Relaxed structures: Nb14WZn

One point defect at a time was put into Nb14WZn: W-on-Nb antisite (site 1 of 5); Zn-on-Nb antisite (site 2 of 5). The perfect cell has 32 atoms. Its lattice was held, and the atoms relaxed.

A neutral W-on-Nb antisite (site 1 of 5) in Nb14WZn (P4/mmm), 32-atom cell, relaxed in r2SCAN:
{"group": "I4/mmm", "cell": {"a": 9.275, "c": 13.145}, "sites": [["Nb", "2b", 0, 0, 0.5], ["Nb", "4c", 0, 0.5, 0], ["Nb", "8f", 0.25, 0.25, 0.25], ["Nb", "8h", 0.2494, 0.2494, 0.5], ["Nb", "16n", 0, 0.2437, 0.124], ["Nb", "16n", 0, 0.2458, 0.3742], ["W", "2a", 0, 0, 0], ["W", "4e", 0, 0, 0.2501], ["Zn", "4d", 0, 0.5, 0.25]]}

A neutral W-on-Nb antisite (site 1 of 5) in Nb14WZn (P4/mmm), 32-atom cell, relaxed in PBEsol:
{"group": "I4/mmm", "cell": {"a": 9.192, "c": 13.03}, "sites": [["Nb", "2b", 0, 0, 0.5], ["Nb", "4c", 0, 0.5, 0], ["Nb", "8f", 0.25, 0.25, 0.25], ["Nb", "8h", 0.2497, 0.2497, 0.5], ["Nb", "16n", 0, 0.2444, 0.1241], ["Nb", "16n", 0, 0.2462, 0.3744], ["W", "2a", 0, 0, 0], ["W", "4e", 0, 0, 0.25], ["Zn", "4d", 0, 0.5, 0.25]]}

A neutral Zn-on-Nb antisite (site 2 of 5) in Nb14WZn (P4/mmm), 32-atom cell, relaxed in r2SCAN:
{"group": "I4/mmm", "cell": {"a": 9.275, "c": 13.145}, "sites": [["Nb", "2b", 0, 0, 0.5], ["Nb", "4c", 0, 0.5, 0], ["Nb", "8f", 0.25, 0.25, 0.25], ["Nb", "8h", 0.247, 0.247, 0], ["Nb", "16n", 0, 0.2456, 0.1289], ["Nb", "16n", 0, 0.26, 0.3762], ["W", "4d", 0, 0.5, 0.25], ["Zn", "2a", 0, 0, 0], ["Zn", "4e", 0, 0, 0.2634]]}

A neutral Zn-on-Nb antisite (site 2 of 5) in Nb14WZn (P4/mmm), 32-atom cell, relaxed in PBEsol:
{"group": "I4/mmm", "cell": {"a": 9.192, "c": 13.03}, "sites": [["Nb", "2b", 0, 0, 0.5], ["Nb", "4c", 0, 0.5, 0], ["Nb", "8f", 0.25, 0.25, 0.25], ["Nb", "8h", 0.2469, 0.2469, 0], ["Nb", "16n", 0, 0.2463, 0.1283], ["Nb", "16n", 0, 0.2596, 0.3762], ["W", "4d", 0, 0.5, 0.25], ["Zn", "2a", 0, 0, 0], ["Zn", "4e", 0, 0, 0.2621]]}
